C18H14N2O2Se2 (P21/c)

This crystal was built from C18H14N2O2S2 (P21/c) by replacing S by Se.

r2SCAN+D3(BJ): meta-GGA DFT (our DFT code), gave the structure
HSE06+D3(BJ): hybrid DFT (VASP), at the r2SCAN+D3(BJ) geometry

Computing times, on virtual CPUs of a shared AMD EPYC server
Method | k-points | One run
r2SCAN+D3(BJ) (our DFT code) | 5×2×1 | 98 s on 2 CPUs
HLE17 (VASP) | 5×2×1 | not given
HSE06+D3(BJ) (VASP) | 3×1×1 | not given
One run is the wall time to compute the 76-atom cell from scratch, at fixed geometry with those k-points, plus any analysis of its bands, orbitals and charges, which differs between methods.

The formation energy's elemental references include diamond-cubic C.

data_C18H14N2O2Se2
_symmetry_space_group_name_H-M 'P21/c'
_symmetry_Int_Tables_number 14
_cell_length_a 3.972
_cell_length_b 10.114
_cell_length_c 18.955
_cell_angle_alpha 90
_cell_angle_beta 90.77
_cell_angle_gamma 90
loop_
_atom_site_label
_atom_site_fract_x
_atom_site_fract_y
_atom_site_fract_z
H1 0.0377 0.156 0.3065
H2 0.0856 0.6497 0.3218
H3 0.5289 0.2872 0.3382
H4 0.4082 0.2939 0.2124
H5 0.8442 0.1033 0.0051
H6 0.1334 0.7765 0.0637
H7 0.4895 0.3692 0.4484
C1 0.421 0.0587 0.4905
C2 0.5975 0.4812 0.1184
C3 0.6742 0.4757 0.1932
C4 0.1343 0.0762 0.2745
C5 0.0663 0.0734 0.2031
C6 0.1867 0.9698 0.1616
C7 0.6262 0.3681 0.3072
C8 0.5597 0.3723 0.2353
C9 0.236 0.8723 0.0483
N1 0.3273 0.0803 0.4229
O1 0.1089 0.9754 0.0921
Se1 0.3775 0.3364 0.0713

At 0 K, rVV10 in our DFT code finds no imaginary vibration at the zone centre.

Property | Method and value
Band gap (eV) | r2SCAN+D3(BJ) gives 1.97, HSE06+D3(BJ) gives 2.52
Formation energy (eV/atom) | r2SCAN+D3(BJ) gives −0.080
Volume per atom (Å³) | r2SCAN+D3(BJ) gives 10.02
Bulk modulus (GPa) | r2SCAN+D3(BJ) gives 15

In r2SCAN+D3(BJ) the gap is direct; the valence edge is mainly C p; the conduction edge is mainly C p.